Relaxed structures: Ge5C3

In Ge5C3 at 5 GPa, every C atom was replaced by Si or Sn. Each began in the structure of Ge5C3, and the atoms and the lattice relaxed at 5 GPa within its symmetry.

Ge5C3 (Amm2), at 5 GPa, relaxed in PBE (VASP):
{"group": "Amm2", "cell": {"a": 3.288, "b": 6.936, "c": 10.221}, "sites": [["C", "2a", 0, 0, 0.0191], ["C", "2b", 0.5, 0, 0.1054], ["C", "2b", 0.5, 0, 0.6267], ["Ge", "2a", 0, 0, 0.5192], ["Ge", "4d", 0, 0.2199, 0.8927], ["Ge", "4e", 0.5, 0.2493, 0.2222]]}

Ge5C3 (Amm2), at 5 GPa, relaxed in SCAN (VASP):
{"group": "Amm2", "cell": {"a": 3.338, "b": 6.821, "c": 10.017}, "sites": [["C", "2a", 0, 0, 0.0167], ["C", "2b", 0.5, 0, 0.1062], ["C", "2b", 0.5, 0, 0.6263], ["Ge", "2a", 0, 0, 0.5201], ["Ge", "4d", 0, 0.2225, 0.8906], ["Ge", "4e", 0.5, 0.2481, 0.2248]]}

Ge5Si3 (Amm2), at 5 GPa, relaxed in PBE (VASP):
{"group": "Amm2", "cell": {"a": 3.904, "b": 7.813, "c": 11.043}, "sites": [["Ge", "2a", 0, 0, 0.5031], ["Ge", "4d", 0, 0.2466, 0.8766], ["Ge", "4e", 0.5, 0.2498, 0.2468], ["Si", "2a", 0, 0, 0.003], ["Si", "2b", 0.5, 0, 0.1219], ["Si", "2b", 0.5, 0, 0.6252]]}

Ge5Si3 (Amm2), at 5 GPa, relaxed in SCAN (VASP):
{"group": "Amm2", "cell": {"a": 3.861, "b": 7.731, "c": 10.925}, "sites": [["Ge", "2a", 0, 0, 0.503], ["Ge", "4d", 0, 0.2477, 0.8764], ["Ge", "4e", 0.5, 0.2495, 0.2471], ["Si", "2a", 0, 0, 0.0024], ["Si", "2b", 0.5, 0, 0.122], ["Si", "2b", 0.5, 0, 0.6256]]}

Ge5Sn3 (Amm2), at 5 GPa, relaxed in PBE (VASP):
{"group": "Amm2", "cell": {"a": 4.169, "b": 8.399, "c": 11.957}, "sites": [["Ge", "2a", 0, 0, 0.4908], ["Ge", "4d", 0, 0.2403, 0.3711], ["Ge", "4e", 0.5, 0.2484, 0.7587], ["Sn", "2a", 0, 0, 0.9897], ["Sn", "2b", 0.5, 0, 0.1355], ["Sn", "2b", 0.5, 0, 0.6243]]}

Ge5Sn3 (Amm2), at 5 GPa, relaxed in SCAN (VASP):
{"group": "Amm2", "cell": {"a": 4.113, "b": 8.316, "c": 11.791}, "sites": [["Ge", "2a", 0, 0, 0.4894], ["Ge", "4d", 0, 0.2411, 0.3712], ["Ge", "4e", 0.5, 0.248, 0.7588], ["Sn", "2a", 0, 0, 0.9901], ["Sn", "2b", 0.5, 0, 0.1365], ["Sn", "2b", 0.5, 0, 0.6241]]}
